LuCuF2Cl2 (P4mm)

The starting structure is that of CaFCl (P4/nmm), with Ca replaced by equal parts of Cu and Lu in one ordered arrangement.

Method
Structure relaxed by PBE+D3(BJ) in a DFT program. Also run on that structure: the hybrid HSEsol. Relaxed separately: r2SCAN+rVV10.

Computing times, on virtual CPUs of a shared Intel Xeon (Granite Rapids) server
Method | k-points | One run
PBE+D3(BJ) | 10×10×5 | 1.7 min on 1 CPU
r2SCAN+rVV10 | 10×10×5 | 97 s on 1 CPU
HSEsol | 6×6×3 | 81 s on 4 CPUs
One run is the wall time to compute the 6-atom cell from scratch, at fixed geometry with those k-points, plus any analysis of its bands, orbitals and charges, which differs between methods.

A machine-learned potential finds that this structure, once disturbed, distorts and gains at least 166 meV per atom.

Structure
data_LuCuF2Cl2
_symmetry_space_group_name_H-M 'P4mm'
_symmetry_Int_Tables_number 99
_cell_length_a 3.663
_cell_length_b 3.663
_cell_length_c 7.794
_cell_angle_alpha 90
_cell_angle_beta 90
_cell_angle_gamma 90
loop_
_atom_site_label
_atom_site_fract_x
_atom_site_fract_y
_atom_site_fract_z
F1 0 0.5 0.0485
Cl1 0.5 0.5 0.6819
Cl2 0 0 0.3628
Cu1 0 0 0.6798
Lu1 0.5 0.5 0.1784

Lu has 4 F at 2.09 Å; Cu has 5 Cl at 2.47 to 2.59 Å.

Properties
Property | Method and value
Band gap (eV) | PBE+D3(BJ) gives 0.65, HSEsol gives 2.42, r2SCAN+rVV10 gives 1.14
Formation energy (eV/atom) | PBE+D3(BJ) gives −2.247, r2SCAN+rVV10 gives −2.544
Volume per atom (Å³) | PBE+D3(BJ) gives 17.43, r2SCAN+rVV10 gives 16.70
Harmonic-mean electron mass (m_e) | PBE+D3(BJ) gives 0.380, r2SCAN+rVV10 gives 0.390

In PBE+D3(BJ) the gap is indirect; the valence edge is mainly Cu d and Cl p.